Relaxed structures: Ge7Si

In Ge7Si, every Ge atom was replaced by C, Sn or Pb. Each began in the structure of Ge7Si, and the atoms and the lattice relaxed within its symmetry.

C7Si (P3m1), relaxed in r2SCAN (VASP):
{"group": "P3m1", "cell": {"a": 2.664, "c": 8.866}, "sites": [["C", "1a", 0, 0, 0.1067], ["C", "1a", 0, 0, 0.4002], ["C", "1a", 0, 0, 0.5735], ["C", "1a", 0, 0, 0.9346], ["C", "1b", "1/3", "2/3", 0.631], ["C", "1c", "2/3", "1/3", 0.1657], ["C", "1c", "2/3", "1/3", 0.3419], ["Si", "1b", "1/3", "2/3", 0.8465]]}

Pb7Si (P3m1), unstable to distortion according to a learned potential, relaxed in PBEsol (VASP):
{"group": "P3m1", "cell": {"a": 4.724, "c": 15.743}, "sites": [["Pb", "1a", 0, 0, 0.0787], ["Pb", "1a", 0, 0, 0.4141], ["Pb", "1a", 0, 0, 0.6017], ["Pb", "1a", 0, 0, 0.8887], ["Pb", "1b", "1/3", "2/3", 0.6757], ["Pb", "1c", "2/3", "1/3", 0.1512], ["Pb", "1c", "2/3", "1/3", 0.3422], ["Si", "1b", "1/3", "2/3", 0.8477]]}
